Relaxed structures: In2GaSb3

In In2GaSb3, a fraction x of the In atoms was replaced by Al. Every composition used one cell of 12 atoms with 4 of these sites, and the atoms and the lattice relaxed.

AlIn3Ga2Sb6 (P1), relaxed in PBE (VASP):
12
Lattice="-5.2505 -4.3098 -3.9215 -5.2464 -4.3168 3.9236 -1.2495 8.6298 -0.0082" pbc="T T T"
Sb -9.661 -4.13 -0.706
Sb -2.746 1.404 -0.737
In -7.906 -6.388 -0.63
Ga -4.411 -3.592 -0.63
Sb -6.146 -1.471 -0.543
Ga -4.981 0.708 0.612
Sb -6.652 2.853 0.571
Sb -3.403 5.727 0.616
Al -8.516 -2.087 0.666
In -1.526 3.584 0.664
Sb -10.257 0.012 0.766
In -7.351 3.571 3.235

AlInGaSb3 (P1), relaxed in PBE (VASP):
12
Lattice="-5.1892 -4.2662 -3.8793 -5.183 -4.2748 3.8804 -1.2315 8.5403 -0.0104" pbc="T T T"
Sb -9.509 -4.127 -0.697
Sb -2.65 1.314 -0.73
In -7.771 -6.38 -0.628
Ga -4.387 -3.524 -0.626
Sb -6.106 -1.411 -0.536
Sb -3.314 5.745 0.524
Ga -4.901 0.717 0.625
In -1.505 3.55 0.625
Al -8.436 -2.08 0.673
Sb -10.243 -0.039 0.716
Sb -6.569 2.863 0.677
Al -7.271 3.535 3.198

Al3InGa2Sb6 (P1), relaxed in PBE (VASP):
12
Lattice="-5.1341 -4.2242 -3.8399 -5.132 -4.227 3.8403 -1.2215 8.4538 -0.0034" pbc="T T T"
Sb -9.344 -4.165 -0.687
Sb -2.656 1.337 -0.717
Al -7.693 -6.309 -0.628
Ga -4.312 -3.519 -0.62
Sb -6.023 -1.427 -0.527
Al -8.356 -2.055 0.641
Sb -10.089 0.046 0.644
Ga -4.877 0.697 0.637
Sb -6.605 2.791 0.636
In -1.474 3.534 0.635
Sb -3.285 5.722 0.636
Al -6.001 -4.922 3.174
